Relaxed structures: PdCu

In PdCu, one Cu atom in 16 was replaced by Cd, Sn or Pt. All runs used one cell of 32 atoms, in which the atoms and the lattice relaxed.

PdCu (Pm-3m), relaxed in PBEsol+SOC (our DFT code):
{"group": "Pm-3m", "cell": {"a": 2.962}, "sites": [["Cu", "1b", 0.5, 0.5, 0.5], ["Pd", "1a", 0, 0, 0]]}

PdCu (Pm-3m), relaxed in HSE12 (our DFT code):
{"group": "Pm-3m", "cell": {"a": 3.001}, "sites": [["Cu", "1b", 0.5, 0.5, 0.5], ["Pd", "1a", 0, 0, 0]]}

Cd substituting for Cu in PdCu (Pm-3m), 1 in 16, relaxed in r2SCAN (our DFT code):
{"group": "Fm-3m", "cell": {"a": 11.989}, "sites": [["Cd", "4b", 0, 0, 0.5], ["Cu", "4a", 0, 0, 0], ["Cu", "8c", 0.25, 0.25, 0.25], ["Cu", "24d", 0, 0.25, 0.25], ["Cu", "24e", 0, 0, 0.2498], ["Pd", "32f", 0.1245, 0.1245, 0.1245], ["Pd", "32f", 0.1286, 0.1286, 0.3714]]}

Cd substituting for Cu in PdCu (Pm-3m), 1 in 16, relaxed in PBEsol (VASP):
{"group": "Fm-3m", "cell": {"a": 11.921}, "sites": [["Cd", "4b", 0, 0, 0.5], ["Cu", "4a", 0, 0, 0], ["Cu", "8c", 0.25, 0.25, 0.25], ["Cu", "24d", 0, 0.25, 0.25], ["Cu", "24e", 0, 0, 0.25], ["Pd", "32f", 0.1245, 0.1245, 0.1245], ["Pd", "32f", 0.1287, 0.1287, 0.3713]]}

Cd substituting for Cu in PdCu (Pm-3m), 1 in 16, relaxed in PBEsol+SOC (our DFT code):
{"group": "Fm-3m", "cell": {"a": 11.914}, "sites": [["Cd", "4b", 0, 0, 0.5], ["Cu", "4a", 0, 0, 0], ["Cu", "8c", 0.25, 0.25, 0.25], ["Cu", "24d", 0, 0.25, 0.25], ["Cu", "24e", 0, 0, 0.2499], ["Pd", "32f", 0.1245, 0.1245, 0.1245], ["Pd", "32f", 0.1285, 0.1285, 0.3715]]}

Cd substituting for Cu in PdCu (Pm-3m), 1 in 16, relaxed in r2SCAN+SOC (our DFT code):
{"group": "Fm-3m", "cell": {"a": 11.988}, "sites": [["Cd", "4b", 0, 0, 0.5], ["Cu", "4a", 0, 0, 0], ["Cu", "8c", 0.25, 0.25, 0.25], ["Cu", "24d", 0, 0.25, 0.25], ["Cu", "24e", 0, 0, 0.2498], ["Pd", "32f", 0.1245, 0.1245, 0.1245], ["Pd", "32f", 0.1286, 0.1286, 0.3714]]}

Cd substituting for Cu in PdCu (Pm-3m), 1 in 16, relaxed in HSE06 (our DFT code):
{"group": "Fm-3m", "cell": {"a": 12.068}, "sites": [["Cd", "4b", 0, 0, 0.5], ["Cu", "4a", 0, 0, 0], ["Cu", "8c", 0.25, 0.25, 0.25], ["Cu", "24d", 0, 0.25, 0.25], ["Cu", "24e", 0, 0, 0.2496], ["Pd", "32f", 0.1247, 0.1247, 0.1247], ["Pd", "32f", 0.1282, 0.1282, 0.3718]]}

Cd substituting for Cu in PdCu (Pm-3m), 1 in 16, relaxed in HSE12 (our DFT code):
{"group": "Fm-3m", "cell": {"a": 12.069}, "sites": [["Cd", "4b", 0, 0, 0.5], ["Cu", "4a", 0, 0, 0], ["Cu", "8c", 0.25, 0.25, 0.25], ["Cu", "24d", 0, 0.25, 0.25], ["Cu", "24e", 0, 0, 0.2496], ["Pd", "32f", 0.1247, 0.1247, 0.1247], ["Pd", "32f", 0.1281, 0.1281, 0.3719]]}

Sn substituting for Cu in PdCu (Pm-3m), 1 in 16, relaxed in r2SCAN (our DFT code):
{"group": "Fm-3m", "cell": {"a": 11.99}, "sites": [["Cu", "4a", 0, 0, 0], ["Cu", "8c", 0.25, 0.25, 0.25], ["Cu", "24d", 0, 0.25, 0.25], ["Cu", "24e", 0, 0, 0.2466], ["Pd", "32f", 0.1252, 0.1252, 0.1252], ["Pd", "32f", 0.127, 0.127, 0.373], ["Sn", "4b", 0, 0, 0.5]]}

Sn substituting for Cu in PdCu (Pm-3m), 1 in 16, relaxed in PBEsol (VASP):
{"group": "Fm-3m", "cell": {"a": 11.922}, "sites": [["Cu", "4a", 0, 0, 0], ["Cu", "8c", 0.25, 0.25, 0.25], ["Cu", "24d", 0, 0.25, 0.25], ["Cu", "24e", 0, 0, 0.2469], ["Pd", "32f", 0.1251, 0.1251, 0.1251], ["Pd", "32f", 0.1272, 0.1272, 0.3728], ["Sn", "4b", 0, 0, 0.5]]}

Sn substituting for Cu in PdCu (Pm-3m), 1 in 16, relaxed in PBEsol+SOC (our DFT code):
{"group": "Fm-3m", "cell": {"a": 11.918}, "sites": [["Cu", "4a", 0, 0, 0], ["Cu", "8c", 0.25, 0.25, 0.25], ["Cu", "24d", 0, 0.25, 0.25], ["Cu", "24e", 0, 0, 0.2469], ["Pd", "32f", 0.1251, 0.1251, 0.1251], ["Pd", "32f", 0.1271, 0.1271, 0.3729], ["Sn", "4b", 0, 0, 0.5]]}

Sn substituting for Cu in PdCu (Pm-3m), 1 in 16, relaxed in r2SCAN+SOC (our DFT code):
{"group": "Fm-3m", "cell": {"a": 11.99}, "sites": [["Cu", "4a", 0, 0, 0], ["Cu", "8c", 0.25, 0.25, 0.25], ["Cu", "24d", 0, 0.25, 0.25], ["Cu", "24e", 0, 0, 0.2466], ["Pd", "32f", 0.1252, 0.1252, 0.1252], ["Pd", "32f", 0.127, 0.127, 0.373], ["Sn", "4b", 0, 0, 0.5]]}

Sn substituting for Cu in PdCu (Pm-3m), 1 in 16, relaxed in HSE06 (our DFT code):
{"group": "Fm-3m", "cell": {"a": 12.064}, "sites": [["Cu", "4a", 0, 0, 0], ["Cu", "8c", 0.25, 0.25, 0.25], ["Cu", "24d", 0, 0.25, 0.25], ["Cu", "24e", 0, 0, 0.2463], ["Pd", "32f", 0.1254, 0.1254, 0.1254], ["Pd", "32f", 0.1261, 0.1261, 0.3739], ["Sn", "4b", 0, 0, 0.5]]}

Sn substituting for Cu in PdCu (Pm-3m), 1 in 16, relaxed in HSE12 (our DFT code):
{"group": "Fm-3m", "cell": {"a": 12.062}, "sites": [["Cu", "4a", 0, 0, 0], ["Cu", "8c", 0.25, 0.25, 0.25], ["Cu", "24d", 0, 0.25, 0.25], ["Cu", "24e", 0, 0, 0.2462], ["Pd", "32f", 0.1255, 0.1255, 0.1255], ["Pd", "32f", 0.1259, 0.1259, 0.3741], ["Sn", "4b", 0, 0, 0.5]]}

Pt substituting for Cu in PdCu (Pm-3m), 1 in 16, relaxed in r2SCAN (our DFT code):
{"group": "Fm-3m", "cell": {"a": 11.964}, "sites": [["Cu", "4a", 0, 0, 0], ["Cu", "8c", 0.25, 0.25, 0.25], ["Cu", "24d", 0, 0.25, 0.25], ["Cu", "24e", 0, 0, 0.2517], ["Pd", "32f", 0.1246, 0.1246, 0.1246], ["Pd", "32f", 0.1279, 0.1279, 0.3721], ["Pt", "4b", 0, 0, 0.5]]}

Pt substituting for Cu in PdCu (Pm-3m), 1 in 16, relaxed in PBEsol (VASP):
{"group": "Fm-3m", "cell": {"a": 11.893}, "sites": [["Cu", "4a", 0, 0, 0], ["Cu", "8c", 0.25, 0.25, 0.25], ["Cu", "24d", 0, 0.25, 0.25], ["Cu", "24e", 0, 0, 0.2516], ["Pd", "32f", 0.1247, 0.1247, 0.1247], ["Pd", "32f", 0.1277, 0.1277, 0.3723], ["Pt", "4b", 0, 0, 0.5]]}

Pt substituting for Cu in PdCu (Pm-3m), 1 in 16, relaxed in PBEsol+SOC (our DFT code):
{"group": "Fm-3m", "cell": {"a": 11.89}, "sites": [["Cu", "4a", 0, 0, 0], ["Cu", "8c", 0.25, 0.25, 0.25], ["Cu", "24d", 0, 0.25, 0.25], ["Cu", "24e", 0, 0, 0.2515], ["Pd", "32f", 0.1247, 0.1247, 0.1247], ["Pd", "32f", 0.1276, 0.1276, 0.3724], ["Pt", "4b", 0, 0, 0.5]]}

Pt substituting for Cu in PdCu (Pm-3m), 1 in 16, relaxed in r2SCAN+SOC (our DFT code):
{"group": "Fm-3m", "cell": {"a": 11.964}, "sites": [["Cu", "4a", 0, 0, 0], ["Cu", "8c", 0.25, 0.25, 0.25], ["Cu", "24d", 0, 0.25, 0.25], ["Cu", "24e", 0, 0, 0.2516], ["Pd", "32f", 0.1246, 0.1246, 0.1246], ["Pd", "32f", 0.1278, 0.1278, 0.3722], ["Pt", "4b", 0, 0, 0.5]]}

Pt substituting for Cu in PdCu (Pm-3m), 1 in 16, relaxed in HSE06 (our DFT code):
{"group": "Fm-3m", "cell": {"a": 12.042}, "sites": [["Cu", "4a", 0, 0, 0], ["Cu", "8c", 0.25, 0.25, 0.25], ["Cu", "24d", 0, 0.25, 0.25], ["Cu", "24e", 0, 0, 0.252], ["Pd", "32f", 0.1248, 0.1248, 0.1248], ["Pd", "32f", 0.1274, 0.1274, 0.3726], ["Pt", "4b", 0, 0, 0.5]]}

Pt substituting for Cu in PdCu (Pm-3m), 1 in 16, relaxed in HSE12 (our DFT code):
{"group": "Fm-3m", "cell": {"a": 12.043}, "sites": [["Cu", "4a", 0, 0, 0], ["Cu", "8c", 0.25, 0.25, 0.25], ["Cu", "24d", 0, 0.25, 0.25], ["Cu", "24e", 0, 0, 0.2523], ["Pd", "32f", 0.1247, 0.1247, 0.1247], ["Pd", "32f", 0.1275, 0.1275, 0.3725], ["Pt", "4b", 0, 0, 0.5]]}
